Relaxed structures: PtCoO2

Hydrostatic pressure was applied to PtCoO2. The atoms and the lattice relaxed at each pressure.

PtCoO2 (R-3m), at 5 GPa, relaxed in vdW-DF3-opt2 (Quantum ESPRESSO):
{"group": "R-3m", "cell": {"a": 2.804, "c": 17.791}, "sites": [["Co", "3a", 0, 0, 0], ["O", "6c", 0, 0, 0.3879], ["Pt", "3b", 0, 0, 0.5]]}

PtCoO2 (R-3m), at 5 GPa, relaxed in LDA (SIESTA):
{"group": "R-3m", "cell": {"a": 2.761, "c": 17.578}, "sites": [["Co", "3a", 0, 0, 0], ["O", "6c", 0, 0, 0.3881], ["Pt", "3b", 0, 0, 0.5]]}

PtCoO2 (R-3m), at 10 GPa, relaxed in vdW-DF3-opt2 (Quantum ESPRESSO):
{"group": "R-3m", "cell": {"a": 2.784, "c": 17.735}, "sites": [["Co", "3a", 0, 0, 0], ["O", "6c", 0, 0, 0.3881], ["Pt", "3b", 0, 0, 0.5]]}

PtCoO2 (R-3m), at 10 GPa, relaxed in LDA (SIESTA):
{"group": "R-3m", "cell": {"a": 2.743, "c": 17.534}, "sites": [["Co", "3a", 0, 0, 0], ["O", "6c", 0, 0, 0.3883], ["Pt", "3b", 0, 0, 0.5]]}

PtCoO2 (R-3m), at 15 GPa, relaxed in vdW-DF3-opt2 (Quantum ESPRESSO):
{"group": "R-3m", "cell": {"a": 2.765, "c": 17.684}, "sites": [["Co", "3a", 0, 0, 0], ["O", "6c", 0, 0, 0.3882], ["Pt", "3b", 0, 0, 0.5]]}

PtCoO2 (R-3m), at 15 GPa, relaxed in LDA (Quantum ESPRESSO):
{"group": "R-3m", "cell": {"a": 2.727, "c": 17.453}, "sites": [["Co", "3a", 0, 0, 0], ["O", "6c", 0, 0, 0.3882], ["Pt", "3b", 0, 0, 0.5]]}
